Relaxed structures: HfTiGe2Si2

In HfTiGe2Si2, one Ti atom in 6 was replaced by Zr or Ta. All runs used one cell of 36 atoms, in which the atoms and the lattice relaxed.

Zr substituting for Ti in HfTiGe2Si2 (F222), 1 in 6, relaxed in r2SCAN:
{"group": "C222", "cell": {"a": 8.856, "b": 15.125, "c": 8.652}, "sites": [["Ge", "4k", 0.25, 0.25, 0.5874], ["Ge", "4k", 0.25, 0.25, 0.9116], ["Ge", "8l", 0.2439, 0.4151, 0.4103], ["Ge", "8l", 0.2497, 0.0834, 0.0874], ["Hf", "4k", 0.25, 0.25, 0.2482], ["Hf", "8l", 0.2499, 0.0834, 0.7501], ["Si", "4i", 0, 0, 0.1536], ["Si", "4j", 0, 0.5, 0.3399], ["Si", "8l", 0.0007, 0.3336, 0.8424], ["Si", "8l", 0.0007, 0.1691, 0.6601], ["Ti", "2b", 0, 0.5, 0], ["Ti", "4g", 0, 0.1668, 0], ["Ti", "4h", 0, 0.3328, 0.5], ["Zr", "2d", 0, 0, 0.5]]}

Zr substituting for Ti in HfTiGe2Si2 (F222), 1 in 6, relaxed in PBE:
{"group": "C222", "cell": {"a": 8.913, "b": 15.21, "c": 8.686}, "sites": [["Ge", "4k", 0.25, 0.25, 0.5866], ["Ge", "4k", 0.25, 0.25, 0.9124], ["Ge", "8l", 0.244, 0.4152, 0.4113], ["Ge", "8l", 0.2498, 0.0834, 0.0866], ["Hf", "4k", 0.25, 0.25, 0.2483], ["Hf", "8l", 0.2499, 0.0834, 0.7501], ["Si", "4i", 0, 0, 0.1552], ["Si", "4j", 0, 0.5, 0.3383], ["Si", "8l", 0.0005, 0.1688, 0.6615], ["Si", "8l", 0.0006, 0.3336, 0.8408], ["Ti", "2b", 0, 0.5, 0], ["Ti", "4g", 0, 0.1668, 0], ["Ti", "4h", 0, 0.3327, 0.5], ["Zr", "2d", 0, 0, 0.5]]}

Ta substituting for Ti in HfTiGe2Si2 (F222), 1 in 6, relaxed in r2SCAN:
{"group": "C222", "cell": {"a": 8.813, "b": 15.066, "c": 8.623}, "sites": [["Ge", "4k", 0.25, 0.25, 0.5878], ["Ge", "4k", 0.25, 0.25, 0.9123], ["Ge", "8l", 0.2479, 0.4156, 0.4104], ["Ge", "8l", 0.25, 0.0832, 0.0873], ["Hf", "4k", 0.25, 0.25, 0.2495], ["Hf", "8l", 0.2498, 0.0833, 0.7497], ["Si", "4i", 0, 0, 0.1605], ["Si", "4j", 0, 0.5, 0.3403], ["Si", "8l", 0.0001, 0.3334, 0.157], ["Si", "8l", 0.0003, 0.167, 0.3414], ["Ta", "2d", 0, 0, 0.5], ["Ti", "2b", 0, 0.5, 0], ["Ti", "4g", 0, 0.1665, 0], ["Ti", "4h", 0, 0.3329, 0.5]]}

Ta substituting for Ti in HfTiGe2Si2 (F222), 1 in 6, relaxed in PBE:
{"group": "C222", "cell": {"a": 8.874, "b": 15.156, "c": 8.66}, "sites": [["Ge", "4k", 0.25, 0.25, 0.5872], ["Ge", "4k", 0.25, 0.25, 0.913], ["Ge", "8l", 0.2476, 0.4156, 0.4112], ["Ge", "8l", 0.25, 0.4168, 0.0866], ["Hf", "4k", 0.25, 0.25, 0.2495], ["Hf", "8l", 0.2499, 0.0833, 0.7496], ["Si", "4i", 0, 0, 0.1615], ["Si", "4j", 0, 0.5, 0.3387], ["Si", "8l", 0.0001, 0.3334, 0.1584], ["Si", "8l", 0.0003, 0.167, 0.3399], ["Ta", "2d", 0, 0, 0.5], ["Ti", "2b", 0, 0.5, 0], ["Ti", "4g", 0, 0.1665, 0], ["Ti", "4h", 0, 0.3329, 0.5]]}
